Relaxed structures from a DFT study of Cd on C's site in C (Fd-3m)

They can include metastable forms and reference structures, such as a clean host or a free molecule. Learned potentials proposed many of the starting structures, and made any amorphous part.

A periodic cell (C279Cd, charge +2, atomic moments summing to 1.5 μB), relaxed in r2SCAN:
280
Lattice="0 -7.1195 10.6792 -7.1195 -10.6792 0 10.6792 0 -7.1195" pbc="T T T"
Cd 3.966 -10.241 -6.671
C 9.293 -1.382 -6.693
C 4.89 -7.548 -5.785
C 6.675 -5.78 -5.784
C 8.451 -4.008 -5.786
C 8.435 -0.443 -5.788
C 2.885 -9.108 -5.549
C 5.785 -6.669 -4.891
C 7.564 -4.894 -4.892
C 5.781 -3.115 -4.893
C 9.343 -3.117 -4.894
C 7.558 -1.336 -4.894
C 2.172 -10.216 -4.846
C 3.985 -8.404 -4.843
C 3.115 -11.116 -3.988
C 1.288 -9.333 -3.957
C 4.89 -9.345 -3.987
C 6.673 -7.564 -4.005
C 3.104 -7.515 -3.955
C 4.893 -5.776 -4
C 6.675 -4.002 -4.005
C 4.893 -2.225 -4.004
C 8.455 -2.223 -4.007
C 6.669 -0.445 -4.002
C 2.223 -12.014 -3.111
C 0.423 -10.234 -3.092
C 4.003 -10.231 -3.103
C 5.783 -8.451 -3.111
C 2.213 -8.442 -3.09
C 0.442 -6.669 -3.11
C 7.563 -6.674 -3.116
C 4.003 -6.65 -3.091
C 2.225 -4.889 -3.11
C 5.786 -4.889 -3.114
C 4.005 -3.113 -3.113
C 7.565 -3.114 -3.116
C 5.785 -1.338 -3.115
C 3.115 -12.906 -2.222
C -2.217 -11.124 -2.227
C 1.331 -11.123 -2.217
C 4.896 -11.125 -2.217
C -0.454 -9.341 -2.212
C 3.11 -9.34 -2.214
C 1.328 -7.555 -2.21
C 4.889 -7.559 -2.22
C -0.444 -5.781 -2.224
C 3.114 -5.771 -2.21
C 6.672 -5.783 -2.228
C 1.335 -4.006 -2.226
C 4.895 -4.002 -2.223
C 8.455 -4.004 -2.227
C 3.115 -2.223 -2.224
C 6.678 -2.225 -2.225
C 2.223 -13.795 -1.335
C 0.445 -12.016 -1.332
C 4.003 -12.013 -1.334
C -1.335 -10.234 -1.329
C 2.221 -10.233 -1.33
C 5.783 -10.233 -1.333
C 0.441 -8.451 -1.326
C 4.001 -8.451 -1.331
C 7.559 -8.454 -1.341
C -3.094 -8.445 -1.342
C -1.329 -6.67 -1.334
C 2.223 -6.668 -1.326
C 5.779 -6.673 -1.339
C 0.447 -4.895 -1.335
C 4.006 -4.889 -1.329
C 7.564 -4.894 -1.34
C 2.227 -3.116 -1.335
C 5.79 -3.116 -1.336
C 4.013 -1.337 -1.336
C 4.897 -12.899 -0.45
C 6.661 -7.566 -0.458
C -3.959 -7.522 -0.457
C 8.449 -5.786 -0.454
C 3.115 -14.684 -0.449
C 1.336 -12.906 -0.443
C -3.978 -11.122 -0.442
C -0.442 -11.124 -0.442
C 3.113 -11.124 -0.443
C -2.214 -9.341 -0.443
C 1.333 -9.342 -0.44
C 4.889 -9.345 -0.445
C -0.443 -7.561 -0.44
C 3.112 -7.562 -0.441
C -2.216 -5.775 -0.447
C 1.335 -5.782 -0.44
C 4.894 -5.784 -0.444
C -0.446 -4.01 -0.448
C 3.119 -4.006 -0.441
C 6.677 -4.007 -0.445
C 1.333 -2.239 -0.443
C 4.905 -2.229 -0.444
C 0.447 -13.797 0.445
C 4.002 -13.783 0.433
C -1.328 -12.017 0.446
C 2.223 -12.014 0.445
C 5.783 -12.011 0.442
C -3.1 -10.234 0.447
C 0.446 -10.234 0.447
C 4.001 -10.234 0.445
C -1.33 -8.451 0.449
C 2.224 -8.453 0.447
C 5.775 -8.456 0.439
C -4.854 -8.418 0.435
C -3.097 -6.657 0.448
C 0.446 -6.673 0.449
C 4.003 -6.674 0.446
C 7.541 -6.676 0.421
C -1.332 -4.893 0.446
C 2.228 -4.896 0.448
C 5.787 -4.899 0.443
C 9.342 -4.896 0.439
C 0.446 -3.123 0.443
C 4.026 -3.131 0.445
C 2.27 -1.373 0.459
C 1.336 -14.688 1.336
C -3.955 -12.946 1.349
C -0.439 -12.907 1.336
C 3.113 -12.901 1.333
C -2.21 -11.127 1.339
C 1.336 -11.124 1.335
C 4.89 -11.125 1.333
C 6.66 -9.352 1.326
C -3.98 -9.346 1.335
C -0.441 -9.343 1.337
C 3.112 -9.344 1.335
C -2.217 -7.56 1.337
C 1.336 -7.564 1.337
C 4.891 -7.566 1.333
C 8.406 -7.576 1.285
C -0.443 -5.784 1.337
C 3.116 -5.786 1.337
C 6.67 -5.788 1.329
C 10.235 -5.793 1.316
C 1.339 -4.011 1.338
C 4.906 -4.015 1.337
C -0.443 -2.239 1.327
C -5.548 -11.33 1.544
C 4.013 -15.551 2.199
C -1.33 -13.799 2.224
C 2.222 -13.792 2.224
C -3.091 -12.023 2.235
C 0.446 -12.013 2.224
C 4.001 -12.013 2.224
C -1.329 -10.233 2.228
C 2.224 -10.234 2.225
C 5.776 -10.239 2.222
C -3.108 -8.451 2.228
C 0.447 -8.453 2.226
C 4.002 -8.456 2.223
C 7.539 -8.466 2.212
C -1.332 -6.672 2.228
C 2.226 -6.676 2.226
C 5.78 -6.678 2.221
C 9.291 -6.694 2.173
C 0.446 -4.897 2.227
C 4.01 -4.901 2.225
C 7.559 -4.897 2.222
C 2.236 -3.133 2.232
C -6.664 -12.04 2.252
C -4.85 -10.248 2.267
C 1.317 -16.468 3.115
C -0.447 -14.684 3.114
C 3.115 -14.67 3.122
C -5.766 -12.938 3.149
C -2.21 -12.911 3.121
C 1.332 -12.899 3.116
C 4.892 -12.899 3.113
C -0.441 -11.123 3.116
C 3.113 -11.123 3.114
C 6.661 -11.134 3.112
C 8.408 -9.389 3.102
C -2.216 -9.343 3.119
C 1.336 -9.344 3.114
C 4.89 -9.346 3.113
C -0.443 -7.563 3.115
C 3.115 -7.566 3.114
C 6.664 -7.569 3.11
C -2.225 -5.784 3.115
C 1.337 -5.787 3.115
C 4.896 -5.789 3.114
C -0.445 -4.008 3.116
C 3.124 -4.016 3.12
C -3.955 -11.136 3.159
C -1.337 -15.574 4.003
C 2.173 -15.527 4.021
C -3.111 -13.797 4.006
C 0.424 -13.775 4.003
C 4.002 -13.785 4.007
C -4.885 -12.02 4.023
C -1.333 -12.011 4.008
C 2.223 -12.01 4.005
C 5.779 -12.017 4.005
C 7.541 -10.255 4.004
C -3.096 -10.232 4.022
C 0.447 -10.233 4.003
C 4.003 -10.235 4.004
C -1.331 -8.453 4.005
C 2.226 -8.455 4.003
C 5.779 -8.458 4.003
C 0.446 -6.675 4.004
C 4.005 -6.677 4.003
C 7.552 -6.676 4.002
C -1.336 -4.896 4.005
C 2.227 -4.9 4.006
C 0.444 -3.128 4.017
C -0.452 -16.462 4.895
C -2.222 -14.685 4.893
C 1.29 -14.639 4.905
C -3.996 -12.909 4.903
C -0.452 -12.896 4.895
C 3.111 -12.894 4.899
C -2.215 -11.126 4.902
C 1.334 -11.122 4.894
C 4.891 -11.123 4.895
C -4.005 -9.344 4.897
C -0.443 -9.345 4.892
C 3.115 -9.345 4.892
C 6.666 -9.349 4.894
C -2.227 -7.565 4.89
C 1.336 -7.566 4.891
C 4.894 -7.566 4.892
C -0.445 -5.786 4.892
C 3.118 -5.788 4.893
C 1.339 -4.012 4.899
C -3.111 -15.575 5.779
C 0.423 -15.563 5.794
C -4.893 -13.795 5.784
C -1.34 -13.791 5.784
C 2.214 -13.771 5.796
C -3.112 -12.014 5.788
C 0.442 -12.014 5.781
C 4.003 -12.009 5.788
C -1.332 -10.238 5.782
C 2.227 -10.234 5.781
C 0.446 -8.456 5.779
C 4.006 -8.456 5.782
C -1.338 -6.676 5.778
C 2.227 -6.677 5.78
C 5.785 -6.676 5.781
C 0.444 -4.898 5.783
C -2.215 -16.461 6.665
C -3.996 -14.681 6.665
C -0.453 -14.676 6.68
C -2.224 -12.904 6.674
C 1.329 -12.892 6.682
C -4.007 -11.124 6.672
C -0.445 -11.134 6.664
C 3.114 -11.12 6.677
C -2.232 -9.351 6.661
C 1.335 -9.348 6.667
C -0.448 -7.568 6.662
C 3.119 -7.566 6.668
C 1.338 -5.785 6.665
C -3.095 -17.357 7.546
C -4.885 -15.57 7.547
C 0.445 -10.255 7.542
C -1.346 -8.466 7.539
C -1.335 -15.571 7.566
C -3.114 -13.793 7.563
C -1.336 -12.018 7.561
C -3.12 -10.238 7.559
C 2.227 -8.457 7.559
C 0.445 -6.678 7.551
C -3.956 -16.451 8.411
C -5.767 -14.652 8.42
C -4.001 -12.896 8.447
C -2.231 -11.133 8.446
C -0.454 -9.391 8.404
C 1.332 -7.563 8.435
C -2.213 -14.676 8.451
C -4.852 -17.342 9.306
C -4.887 -13.779 9.338
C -3.117 -12.015 9.342
C -1.345 -10.255 9.333
C 0.427 -8.504 9.292
C -5.555 -16.261 10.029
C -0.676 -7.798 9.993

A periodic cell (C279Cd, charge -1, atomic moments summing to 0.7 μB), relaxed in r2SCAN:
280
Lattice="0 -7.1195 10.6792 -7.1195 -10.6792 0 10.6792 0 -7.1195" pbc="T T T"
Cd 4.012 -10.235 -6.672
C 9.297 -1.367 -6.704
C 4.889 -7.566 -5.79
C 6.676 -5.783 -5.785
C 8.452 -4.004 -5.785
C 8.439 -0.443 -5.783
C 2.882 -9.156 -5.561
C 5.78 -6.677 -4.898
C 7.564 -4.894 -4.895
C 5.781 -3.116 -4.895
C 9.348 -3.11 -4.897
C 7.56 -1.335 -4.896
C 2.162 -10.207 -4.834
C 3.972 -8.421 -4.849
C 3.112 -11.121 -3.99
C 1.282 -9.348 -3.951
C 4.895 -9.348 -3.992
C 6.671 -7.567 -4.007
C 3.112 -7.527 -3.963
C 4.892 -5.781 -4.003
C 6.675 -4.003 -4.006
C 4.893 -2.226 -4.004
C 8.456 -2.222 -4.006
C 6.67 -0.446 -4
C 2.224 -12.012 -3.11
C 0.416 -10.232 -3.084
C 4.003 -10.232 -3.107
C 5.781 -8.454 -3.112
C 2.211 -8.447 -3.094
C 0.444 -6.67 -3.111
C 3.998 -6.652 -3.094
C 7.561 -6.675 -3.118
C 2.225 -4.889 -3.109
C 5.784 -4.892 -3.117
C 4.004 -3.113 -3.113
C 7.566 -3.113 -3.117
C 5.785 -1.337 -3.114
C 3.114 -12.907 -2.221
C -2.219 -11.125 -2.228
C 1.328 -11.124 -2.216
C 4.896 -11.122 -2.221
C -0.459 -9.344 -2.207
C 3.109 -9.341 -2.217
C 1.33 -7.558 -2.212
C 4.887 -7.559 -2.224
C -0.443 -5.781 -2.222
C 3.114 -5.771 -2.211
C 6.671 -5.783 -2.229
C 1.336 -4.002 -2.223
C 4.895 -4.002 -2.223
C 8.454 -4.003 -2.229
C 3.115 -2.221 -2.222
C 6.677 -2.225 -2.225
C 2.224 -13.795 -1.336
C 0.445 -12.016 -1.33
C 4.005 -12.009 -1.338
C -1.339 -10.233 -1.325
C 2.221 -10.233 -1.329
C 5.784 -10.232 -1.333
C 0.44 -8.451 -1.325
C 3.999 -8.452 -1.332
C 7.559 -8.454 -1.34
C -3.096 -8.447 -1.344
C -1.329 -6.669 -1.334
C 2.222 -6.668 -1.326
C 5.774 -6.674 -1.343
C 0.447 -4.891 -1.332
C 4.003 -4.887 -1.327
C 7.564 -4.894 -1.341
C 2.224 -3.108 -1.329
C 5.789 -3.115 -1.335
C 4.01 -1.334 -1.332
C 3.115 -14.681 -0.451
C 4.894 -12.893 -0.457
C 6.656 -7.562 -0.462
C 8.449 -5.785 -0.456
C 1.335 -12.906 -0.442
C -3.989 -11.12 -0.444
C -0.444 -11.125 -0.441
C 3.112 -11.123 -0.444
C -2.221 -9.341 -0.441
C 1.332 -9.342 -0.44
C 4.889 -9.344 -0.446
C -0.444 -7.56 -0.439
C 3.112 -7.562 -0.442
C -3.963 -7.527 -0.444
C -2.212 -5.771 -0.443
C 1.335 -5.78 -0.439
C 4.893 -5.783 -0.445
C -0.443 -4 -0.445
C 3.119 -4.002 -0.438
C 6.677 -4.007 -0.447
C 1.333 -2.22 -0.436
C 4.903 -2.228 -0.444
C 0.448 -13.798 0.446
C 4.008 -13.774 0.422
C -1.329 -12.016 0.448
C 2.224 -12.014 0.446
C 5.784 -12.01 0.441
C -3.107 -10.234 0.449
C 0.445 -10.234 0.448
C 4 -10.234 0.445
C -1.332 -8.451 0.449
C 2.224 -8.453 0.448
C 5.775 -8.456 0.439
C -4.848 -8.419 0.412
C -3.092 -6.653 0.442
C 0.446 -6.671 0.45
C 4.003 -6.674 0.446
C 7.537 -6.679 0.414
C -1.328 -4.887 0.445
C 2.227 -4.893 0.45
C 5.789 -4.901 0.445
C 9.345 -4.897 0.438
C 0.448 -3.111 0.448
C 4.03 -3.133 0.452
C 2.275 -1.37 0.482
C 1.337 -14.689 1.335
C -3.959 -12.941 1.337
C -0.441 -12.907 1.336
C 3.114 -12.903 1.331
C -2.215 -11.126 1.34
C 1.334 -11.123 1.335
C 4.89 -11.125 1.333
C -3.991 -9.347 1.338
C -0.442 -9.342 1.338
C 3.113 -9.344 1.336
C 6.662 -9.348 1.329
C -2.219 -7.558 1.337
C 1.336 -7.563 1.337
C 4.89 -7.566 1.333
C 8.402 -7.561 1.281
C -0.442 -5.781 1.338
C 3.116 -5.785 1.337
C 6.671 -5.79 1.327
C 10.233 -5.787 1.318
C 1.339 -4.005 1.341
C 4.907 -4.017 1.334
C -0.439 -2.222 1.333
C -5.559 -11.318 1.565
C 4.038 -15.539 2.174
C -1.329 -13.799 2.226
C 2.227 -13.799 2.226
C -3.093 -12.02 2.238
C 0.447 -12.014 2.225
C 4.002 -12.015 2.222
C -1.329 -10.233 2.228
C 2.224 -10.235 2.225
C 5.777 -10.239 2.222
C -3.11 -8.455 2.225
C 0.447 -8.453 2.226
C 4.003 -8.456 2.224
C 7.543 -8.462 2.212
C -1.331 -6.673 2.226
C 2.226 -6.675 2.226
C 5.781 -6.678 2.222
C 9.283 -6.702 2.163
C 0.447 -4.894 2.228
C 4.01 -4.901 2.227
C 7.561 -4.899 2.223
C 2.236 -3.129 2.236
C -6.64 -12.05 2.277
C -4.833 -10.264 2.288
C 1.321 -16.468 3.11
C -0.447 -14.683 3.114
C 3.119 -14.687 3.117
C -2.214 -12.907 3.119
C 1.332 -12.903 3.114
C 4.891 -12.906 3.112
C -0.441 -11.123 3.116
C 3.113 -11.126 3.114
C 6.661 -11.135 3.114
C 8.412 -9.38 3.114
C -2.217 -9.343 3.121
C 1.336 -9.344 3.115
C 4.891 -9.347 3.113
C -0.442 -7.562 3.116
C 3.115 -7.566 3.114
C 6.667 -7.569 3.11
C -2.226 -5.785 3.114
C 1.337 -5.785 3.116
C 4.896 -5.788 3.114
C -0.444 -4.007 3.118
C 3.12 -4.012 3.119
C -5.785 -12.942 3.159
C -3.953 -11.119 3.167
C -1.335 -15.575 4.003
C 2.175 -15.541 4.034
C -3.111 -13.795 4.006
C 0.425 -13.776 4.007
C 4.002 -13.797 4.004
C -4.883 -12.02 4.025
C -1.333 -12.009 4.01
C 2.223 -12.014 4.004
C 5.777 -12.021 4.003
C 7.541 -10.254 4
C -3.087 -10.235 4.033
C 0.447 -10.234 4.004
C 4.003 -10.237 4.003
C -1.331 -8.453 4.004
C 2.226 -8.455 4.003
C 5.781 -8.458 4.002
C 0.447 -6.675 4.004
C 4.006 -6.678 4.003
C 7.557 -6.676 4.001
C -1.335 -4.896 4.002
C 2.229 -4.9 4.008
C 0.45 -3.136 4.028
C -0.447 -16.463 4.892
C -2.223 -14.684 4.892
C 1.292 -14.647 4.894
C -3.999 -12.906 4.903
C -0.454 -12.896 4.893
C 3.111 -12.902 4.896
C -2.211 -11.12 4.909
C 1.336 -11.124 4.893
C 4.891 -11.126 4.895
C -4.003 -9.343 4.898
C -0.441 -9.344 4.894
C 3.116 -9.346 4.892
C 6.667 -9.349 4.894
C -2.227 -7.565 4.89
C 1.337 -7.566 4.892
C 4.896 -7.567 4.891
C -0.445 -5.786 4.893
C 3.118 -5.788 4.893
C 1.336 -4.017 4.906
C -3.108 -15.574 5.778
C 0.426 -15.567 5.795
C -4.89 -13.794 5.785
C -1.339 -13.791 5.786
C 2.216 -13.78 5.793
C -3.11 -12.014 5.791
C 0.443 -12.016 5.781
C 4.002 -12.013 5.786
C -1.327 -10.237 5.788
C 2.226 -10.235 5.782
C 0.448 -8.456 5.781
C 4.006 -8.457 5.78
C -1.337 -6.676 5.778
C 2.229 -6.678 5.781
C 5.79 -6.675 5.777
C 0.447 -4.901 5.787
C -2.209 -16.465 6.66
C -3.999 -14.683 6.666
C -0.451 -14.679 6.679
C -2.225 -12.904 6.677
C 1.333 -12.897 6.679
C -4.005 -11.122 6.675
C -0.44 -11.133 6.668
C 3.114 -11.122 6.677
C -2.228 -9.346 6.666
C 1.338 -9.348 6.669
C -0.447 -7.567 6.665
C 3.122 -7.566 6.667
C 1.339 -5.787 6.669
C -3.085 -17.352 7.536
C -4.882 -15.569 7.545
C 0.445 -10.251 7.546
C -1.345 -8.46 7.544
C -1.334 -15.571 7.566
C -3.113 -13.793 7.564
C -1.334 -12.017 7.563
C -3.117 -10.234 7.561
C 2.227 -8.454 7.56
C 0.445 -6.677 7.556
C -3.952 -16.469 8.403
C -5.786 -14.647 8.41
C -0.445 -9.379 8.414
C 1.338 -7.56 8.44
C -2.217 -14.679 8.454
C -4.004 -12.898 8.451
C -2.227 -11.128 8.451
C -4.832 -17.325 9.282
C -4.888 -13.781 9.335
C -3.115 -12.013 9.342
C -1.342 -10.245 9.337
C 0.418 -8.485 9.3
C -5.56 -16.271 10.003
C -0.673 -7.751 10.01

A periodic cell (C279Cd, charge +1, atomic moments summing to 2.3 μB), relaxed in r2SCAN:
280
Lattice="0 -7.1195 10.6792 -7.1195 -10.6792 0 10.6792 0 -7.1195" pbc="T T T"
Cd 4.004 -10.236 -6.674
C 9.296 -1.383 -6.693
C 4.891 -7.548 -5.787
C 6.676 -5.779 -5.785
C 8.451 -4.008 -5.784
C 8.439 -0.444 -5.787
C 2.889 -9.119 -5.56
C 5.784 -6.669 -4.894
C 7.564 -4.894 -4.892
C 5.781 -3.114 -4.894
C 9.344 -3.119 -4.893
C 7.56 -1.337 -4.894
C 2.177 -10.216 -4.847
C 3.985 -8.405 -4.848
C 3.116 -11.122 -3.989
C 1.29 -9.337 -3.96
C 4.891 -9.345 -3.991
C 6.672 -7.564 -4.006
C 3.107 -7.519 -3.96
C 4.894 -5.776 -4.001
C 6.674 -4.002 -4.005
C 4.893 -2.225 -4.004
C 8.455 -2.224 -4.005
C 6.671 -0.445 -4.001
C 2.223 -12.015 -3.11
C 0.423 -10.233 -3.092
C 4.003 -10.232 -3.106
C 5.783 -8.452 -3.113
C 2.214 -8.443 -3.093
C 0.444 -6.67 -3.111
C 7.563 -6.675 -3.116
C 4.001 -6.65 -3.094
C 2.225 -4.889 -3.109
C 5.785 -4.89 -3.115
C 4.005 -3.113 -3.113
C 7.565 -3.114 -3.116
C 5.785 -1.337 -3.114
C 3.114 -12.908 -2.221
C -2.219 -11.124 -2.227
C 1.33 -11.123 -2.218
C 4.896 -11.123 -2.221
C -0.455 -9.342 -2.211
C 3.109 -9.34 -2.217
C 1.329 -7.557 -2.212
C 4.888 -7.559 -2.223
C -0.444 -5.782 -2.224
C 3.114 -5.771 -2.211
C 6.672 -5.783 -2.228
C 1.335 -4.006 -2.225
C 4.895 -4.002 -2.222
C 8.455 -4.004 -2.228
C 3.115 -2.223 -2.223
C 6.677 -2.224 -2.225
C 2.223 -13.795 -1.336
C 0.446 -12.015 -1.331
C 4.004 -12.009 -1.339
C -1.337 -10.233 -1.329
C 2.221 -10.233 -1.331
C 5.784 -10.232 -1.334
C 0.441 -8.451 -1.327
C 4.001 -8.452 -1.332
C 7.559 -8.454 -1.341
C -3.095 -8.444 -1.342
C -1.329 -6.669 -1.334
C 2.223 -6.669 -1.326
C 5.778 -6.674 -1.34
C 0.447 -4.895 -1.334
C 4.005 -4.889 -1.328
C 7.564 -4.894 -1.34
C 2.228 -3.117 -1.333
C 5.789 -3.115 -1.335
C 4.01 -1.336 -1.334
C 3.115 -14.682 -0.451
C 4.895 -12.893 -0.457
C 6.66 -7.565 -0.458
C -3.961 -7.519 -0.451
C 8.45 -5.786 -0.454
C 1.335 -12.905 -0.443
C -3.988 -11.122 -0.442
C -0.444 -11.124 -0.442
C 3.112 -11.122 -0.446
C -2.219 -9.34 -0.442
C 1.333 -9.342 -0.441
C 4.889 -9.344 -0.446
C -0.444 -7.561 -0.44
C 3.112 -7.562 -0.442
C -2.214 -5.773 -0.446
C 1.335 -5.783 -0.439
C 4.894 -5.785 -0.444
C -0.444 -4.009 -0.447
C 3.12 -4.006 -0.439
C 6.677 -4.007 -0.446
C 1.334 -2.238 -0.441
C 4.903 -2.228 -0.444
C 0.447 -13.796 0.445
C 4.005 -13.772 0.422
C -1.329 -12.017 0.447
C 2.223 -12.011 0.444
C 5.784 -12.009 0.44
C -3.105 -10.234 0.448
C 0.445 -10.233 0.447
C 4.001 -10.234 0.444
C -1.332 -8.451 0.449
C 2.224 -8.454 0.447
C 5.777 -8.456 0.439
C -4.848 -8.406 0.427
C -3.093 -6.652 0.445
C 0.446 -6.673 0.449
C 4.004 -6.675 0.446
C 7.544 -6.678 0.42
C -1.33 -4.891 0.446
C 2.228 -4.897 0.449
C 5.79 -4.902 0.444
C 9.343 -4.895 0.439
C 0.448 -3.124 0.447
C 4.03 -3.135 0.449
C 2.274 -1.381 0.465
C 1.336 -14.686 1.334
C -3.958 -12.949 1.343
C -0.441 -12.906 1.336
C 3.113 -12.898 1.33
C -2.215 -11.127 1.339
C 1.334 -11.122 1.334
C 4.89 -11.123 1.331
C 6.661 -9.35 1.327
C -3.99 -9.345 1.334
C -0.443 -9.343 1.336
C 3.113 -9.344 1.335
C -2.219 -7.559 1.336
C 1.335 -7.564 1.337
C 4.891 -7.567 1.333
C 8.41 -7.573 1.289
C -0.443 -5.784 1.337
C 3.117 -5.788 1.337
C 6.673 -5.791 1.33
C 10.236 -5.787 1.318
C 1.339 -4.013 1.34
C 4.908 -4.019 1.336
C -0.442 -2.24 1.334
C -5.56 -11.349 1.561
C 4.023 -15.527 2.176
C -1.329 -13.8 2.224
C 2.223 -13.79 2.222
C -3.093 -12.024 2.235
C 0.446 -12.011 2.223
C 4.001 -12.011 2.221
C -1.33 -10.233 2.227
C 2.224 -10.233 2.224
C 5.777 -10.238 2.222
C -3.111 -8.452 2.226
C 0.447 -8.454 2.225
C 4.003 -8.455 2.224
C 7.543 -8.466 2.213
C -1.332 -6.674 2.227
C 2.226 -6.677 2.226
C 5.782 -6.679 2.222
C 9.297 -6.694 2.176
C 0.447 -4.899 2.229
C 4.011 -4.903 2.227
C 7.562 -4.897 2.222
C 2.237 -3.137 2.236
C -6.656 -12.062 2.273
C -4.848 -10.252 2.272
C 1.321 -16.468 3.115
C -0.446 -14.684 3.114
C 3.116 -14.669 3.115
C -2.213 -12.909 3.119
C 1.331 -12.898 3.114
C 4.892 -12.898 3.111
C -0.443 -11.123 3.115
C 3.113 -11.122 3.113
C 6.661 -11.134 3.112
C 8.409 -9.389 3.107
C -2.219 -9.343 3.118
C 1.335 -9.344 3.114
C 4.891 -9.346 3.113
C -0.442 -7.564 3.115
C 3.115 -7.566 3.114
C 6.666 -7.57 3.11
C -2.226 -5.786 3.115
C 1.337 -5.788 3.117
C 4.896 -5.79 3.115
C -0.444 -4.011 3.119
C 3.122 -4.018 3.121
C -5.777 -12.949 3.159
C -3.961 -11.131 3.158
C -1.335 -15.575 4.002
C 2.178 -15.527 4.021
C -3.11 -13.798 4.006
C 0.425 -13.774 4.004
C 4.002 -13.784 4.005
C -4.884 -12.023 4.024
C -1.334 -12.01 4.008
C 2.223 -12.009 4.003
C 5.778 -12.016 4.004
C 7.541 -10.257 4.003
C -3.095 -10.234 4.024
C 0.446 -10.233 4.003
C 4.003 -10.234 4.003
C -1.332 -8.453 4.003
C 2.226 -8.455 4.003
C 5.78 -8.458 4.003
C 0.446 -6.676 4.004
C 4.006 -6.679 4.004
C 7.556 -6.676 4.002
C -1.336 -4.898 4.004
C 2.228 -4.903 4.009
C 0.447 -3.138 4.027
C -0.449 -16.462 4.894
C -2.222 -14.685 4.893
C 1.292 -14.641 4.901
C -3.998 -12.909 4.902
C -0.454 -12.896 4.892
C 3.111 -12.894 4.897
C -2.216 -11.123 4.904
C 1.334 -11.122 4.893
C 4.892 -11.123 4.895
C -4.005 -9.344 4.896
C -0.444 -9.345 4.892
C 3.115 -9.345 4.892
C 6.668 -9.349 4.894
C -2.227 -7.566 4.89
C 1.336 -7.566 4.892
C 4.895 -7.567 4.893
C -0.445 -5.787 4.893
C 3.118 -5.789 4.894
C 1.337 -4.018 4.905
C -3.109 -15.575 5.779
C 0.426 -15.564 5.793
C -4.891 -13.795 5.784
C -1.339 -13.791 5.785
C 2.216 -13.772 5.794
C -3.111 -12.015 5.789
C 0.442 -12.014 5.78
C 4.003 -12.008 5.787
C -1.33 -10.238 5.784
C 2.226 -10.233 5.782
C 0.447 -8.457 5.78
C 4.005 -8.457 5.782
C -1.337 -6.676 5.779
C 2.228 -6.678 5.781
C 5.788 -6.675 5.78
C 0.446 -4.901 5.787
C -2.213 -16.463 6.663
C -3.998 -14.682 6.665
C -0.452 -14.677 6.679
C -2.225 -12.905 6.675
C 1.331 -12.892 6.68
C -4.006 -11.123 6.672
C -0.443 -11.133 6.666
C 3.113 -11.12 6.677
C -2.23 -9.349 6.663
C 1.336 -9.348 6.668
C -0.448 -7.568 6.664
C 3.12 -7.566 6.669
C 1.339 -5.787 6.669
C -3.092 -17.354 7.543
C -4.884 -15.567 7.545
C 0.446 -10.254 7.544
C -1.344 -8.464 7.542
C -1.334 -15.571 7.565
C -3.113 -13.793 7.563
C -1.335 -12.018 7.561
C -3.118 -10.235 7.559
C 2.227 -8.456 7.56
C 0.445 -6.677 7.554
C -3.96 -16.458 8.411
C -5.779 -14.64 8.409
C -4.002 -12.895 8.448
C -2.229 -11.132 8.447
C -0.452 -9.388 8.41
C 1.334 -7.563 8.439
C -2.216 -14.677 8.452
C -4.847 -17.336 9.298
C -4.887 -13.774 9.334
C -3.115 -12.013 9.341
C -1.344 -10.254 9.334
C 0.428 -8.502 9.297
C -5.561 -16.239 10.01
C -0.67 -7.79 10.009
